Relaxed structures: CsHgF3

In CsHgF3, one Hg atom in 7 was replaced by Ca or La. All runs used one cell of 35 atoms, in which the atoms and the lattice relaxed.

Ca substituting for Hg in CsHgF3 (Pm-3m), 1 in 7, relaxed in PBE (Quantum ESPRESSO):
{"group": "R-3", "cell": {"a": 17.427, "c": 8.07}, "sites": [["Ca", "3b", 0, 0, 0.5], ["Cs", "3a", 0, 0, 0], ["Cs", "18f", 0.0483, 0.241, 0.6694], ["F", "9e", 0, 0.5, 0], ["F", "18f", 0.0229, 0.6177, 0.3271], ["F", "18f", 0.0235, 0.1164, 0.3375], ["F", "18f", 0.0704, 0.8573, 0.9989], ["Hg", "18f", 0.0467, 0.2357, 0.1717]]}

La substituting for Hg in CsHgF3 (Pm-3m), 1 in 7, relaxed in PBE (Quantum ESPRESSO):
{"group": "R-3", "cell": {"a": 17.704, "c": 8.221}, "sites": [["Cs", "3a", 0, 0, 0], ["Cs", "18f", 0.0492, 0.247, 0.6691], ["F", "9e", 0, 0.5, 0], ["F", "18f", 0.024, 0.1161, 0.3353], ["F", "18f", 0.0274, 0.6213, 0.3471], ["F", "18f", 0.0709, 0.8578, 0.0051], ["Hg", "18f", 0.05, 0.2403, 0.1609], ["La", "3b", 0, 0, 0.5]]}
